Relaxed structures: Si

In pure Si, a fraction x of the Si atoms was replaced by Ge. Every composition used one cell of 8 atoms, and the atoms and the lattice relaxed.

Si (P63/mmc), relaxed in vdW-DF3-opt2 (Quantum ESPRESSO):
{"group": "P6_3/mmc", "cell": {"a": 3.844, "c": 6.364}, "sites": [["Si", "4f", "1/3", "2/3", 0.0631]]}

Si (started in P63/mmc), relaxed in PBE0-1/3+SOC (our DFT code):
{"group": "Cmcm", "cell": {"a": 3.821, "b": 6.62, "c": 6.318}, "sites": [["Si", "8f", 0, 0.1667, 0.063]]}

Si5Ge3 (Cm), relaxed in r2SCAN (our DFT code):
{"group": "Cm", "cell": {"a": 14.505, "b": 3.886, "c": 6.729, "beta": 117.63}, "sites": [["Ge", "2a", 0.2177, 0.5, 0.0511], ["Ge", "2a", 0.2191, 0, 0.5523], ["Ge", "2a", 0.4684, 0, 0.1356], ["Si", "2a", 0.0298, 0.5, 0.8598], ["Si", "2a", 0.0313, 0, 0.368], ["Si", "2a", 0.2813, 0, 0.9484], ["Si", "2a", 0.2836, 0.5, 0.4499], ["Si", "2a", 0.4687, 0.5, 0.6349]]}

Si5Ge3 (Cm), relaxed in PBEsol (our DFT code):
{"group": "Cm", "cell": {"a": 14.479, "b": 3.882, "c": 6.721, "beta": 117.65}, "sites": [["Ge", "2a", 0.2176, 0.5, 0.0511], ["Ge", "2a", 0.2192, 0, 0.5523], ["Ge", "2a", 0.4684, 0, 0.1357], ["Si", "2a", 0.0296, 0.5, 0.8595], ["Si", "2a", 0.0314, 0, 0.3681], ["Si", "2a", 0.2812, 0, 0.9483], ["Si", "2a", 0.2838, 0.5, 0.4499], ["Si", "2a", 0.4688, 0.5, 0.635]]}

Si5Ge3 (Cm), relaxed in HSE06 (our DFT code):
{"group": "Cm", "cell": {"a": 14.506, "b": 3.89, "c": 6.735, "beta": 117.66}, "sites": [["Ge", "2a", 0.0315, 0.5, 0.8643], ["Ge", "2a", 0.2808, 0.5, 0.4476], ["Ge", "2a", 0.2823, 0, 0.9489], ["Si", "2a", 0.0313, 0, 0.3651], ["Si", "2a", 0.2163, 0, 0.5501], ["Si", "2a", 0.2188, 0.5, 0.0516], ["Si", "2a", 0.4687, 0.5, 0.6318], ["Si", "2a", 0.4704, 0, 0.1406]]}

Si5Ge3 (Cm), relaxed in LDA (CP2K):
{"group": "Cm", "cell": {"a": 14.344, "b": 3.843, "c": 6.653, "beta": 117.63}, "sites": [["Ge", "2a", 0.2177, 0.5, 0.0511], ["Ge", "2a", 0.2191, 0, 0.5523], ["Ge", "2a", 0.4683, 0, 0.1356], ["Si", "2a", 0.0299, 0.5, 0.8602], ["Si", "2a", 0.0314, 0, 0.3678], ["Si", "2a", 0.2813, 0, 0.9483], ["Si", "2a", 0.2835, 0.5, 0.4498], ["Si", "2a", 0.4687, 0.5, 0.6349]]}

SiGe (started in P63mc), relaxed in vdW-DF3-opt2 (Quantum ESPRESSO):
{"group": "Cmc2_1", "cell": {"a": 3.911, "b": 6.772, "c": 6.468}, "sites": [["Ge", "4a", 0, 0.3333, 0.9369], ["Si", "4a", 0, 0.3333, 0.5631]]}

SiGe (started in P63mc), relaxed in r2SCAN+rVV10 (VASP):
{"group": "Cmc2_1", "cell": {"a": 3.903, "b": 6.758, "c": 6.454}, "sites": [["Ge", "4a", 0, 0.3333, 0.5631], ["Si", "4a", 0, 0.3334, 0.9369]]}

SiGe (started in P63mc), relaxed in PBE0-1/3+SOC (our DFT code):
{"group": "Cmc2_1", "cell": {"a": 3.896, "b": 6.75, "c": 6.436}, "sites": [["Ge", "4a", 0, 0.1667, 0.4371], ["Si", "4a", 0, 0.1667, 0.0629]]}

SiGe3 (Imm2), relaxed in r2SCAN (our DFT code):
{"group": "Imm2", "cell": {"a": 3.949, "b": 13.054, "c": 6.838}, "sites": [["Ge", "4d", 0, 0.0946, 0.6703], ["Ge", "4d", 0, 0.159, 0.3332], ["Ge", "4d", 0, 0.4056, 0.6631], ["Si", "4d", 0, 0.344, 0.3333]]}

SiGe3 (Imm2), relaxed in HSE06 (our DFT code):
{"group": "Imm2", "cell": {"a": 3.956, "b": 13.063, "c": 6.851}, "sites": [["Ge", "4d", 0, 0.0947, 0.6704], ["Ge", "4d", 0, 0.159, 0.3333], ["Ge", "4d", 0, 0.4055, 0.663], ["Si", "4d", 0, 0.344, 0.3333]]}

SiGe3 (Imm2), relaxed in LDA (CP2K):
{"group": "Imm2", "cell": {"a": 3.897, "b": 12.882, "c": 6.747}, "sites": [["Ge", "4d", 0, 0.0945, 0.6698], ["Ge", "4d", 0, 0.1588, 0.3332], ["Ge", "4d", 0, 0.4057, 0.6636], ["Si", "4d", 0, 0.344, 0.3334]]}

Ge (Cmcm), relaxed in r2SCAN (our DFT code):
{"group": "Cmcm", "cell": {"a": 3.996, "b": 6.92, "c": 6.602}, "sites": [["Ge", "8f", 0, 0.1667, 0.063]]}

Ge (Cmcm), relaxed in PBEsol (our DFT code):
{"group": "Cmcm", "cell": {"a": 3.998, "b": 6.923, "c": 6.594}, "sites": [["Ge", "8f", 0, 0.1667, 0.0628]]}

Ge (Cmcm), relaxed in r2SCAN+rVV10 (VASP):
{"group": "Cmcm", "cell": {"a": 3.991, "b": 6.911, "c": 6.595}, "sites": [["Ge", "8f", 0, 0.3333, 0.563]]}

Ge (Cmcm), relaxed in HSE06 (our DFT code):
{"group": "Cmcm", "cell": {"a": 4.005, "b": 6.936, "c": 6.61}, "sites": [["Ge", "8f", 0, 0.3333, 0.5629]]}
